Trigonal CrTiZrN3 from first principles

The starting structure is that of ZrN (Fm-3m), with 1/3 of the Zr replaced by Ti and 1/3 of the Zr replaced by Cr in one ordered arrangement.

PBE: plane-wave DFT (VASP), gave the structure
MACE-MPA-0: machine-learned potential, relaxed for itself

Computing times, on virtual CPUs of a shared server
Method | k-points | One run
PBE (VASP) | 13×13×5 | 4 min on 2 CPUs
r2SCAN (VASP) | 13×13×5 | 8.7 min on 4 CPUs
MACE-MPA-0 | n/a | under 1 s on 1 CPU
One run is the wall time to compute the 6-atom cell from scratch, at fixed geometry with those k-points, plus any analysis of its bands, orbitals and charges, which differs between methods.

The density of states is a broadened average over interpolated bands, and can be 20% or more from the value at the Fermi level itself. The spins were started parallel, and another order may lie lower.

Property | PBE | MACE-MPA-0
Formation energy (eV/atom) | −1.265 | −1.287
Spin moment per atom (μB) | 0.36 | n/a
Volume per atom (Å³) | 10.16 | 9.95
Bulk modulus (GPa) | n/a | 242
Density of states at E_F (states/eV per atom) | 0.40 | n/a

It has no band gap in PBE, and the states at the Fermi level are mainly Ti d and Cr d.

At 0 K, MACE-MPA-0 finds no imaginary vibration in a supercell of 24 atoms.

data_CrTiZrN3
_symmetry_space_group_name_H-M 'P3m1'
_symmetry_Int_Tables_number 156
_cell_length_a 3.096
_cell_length_b 3.096
_cell_length_c 7.348
_cell_angle_alpha 90
_cell_angle_beta 90
_cell_angle_gamma 120
loop_
_atom_site_label
_atom_site_fract_x
_atom_site_fract_y
_atom_site_fract_z
N1 0 0 0.9841
N2 0.6667 0.3333 0.6587
N3 0.3333 0.6667 0.3571
Ti1 0.3333 0.6667 0.8204
Cr1 0 0 0.5082
Zr1 0.6667 0.3333 0.1715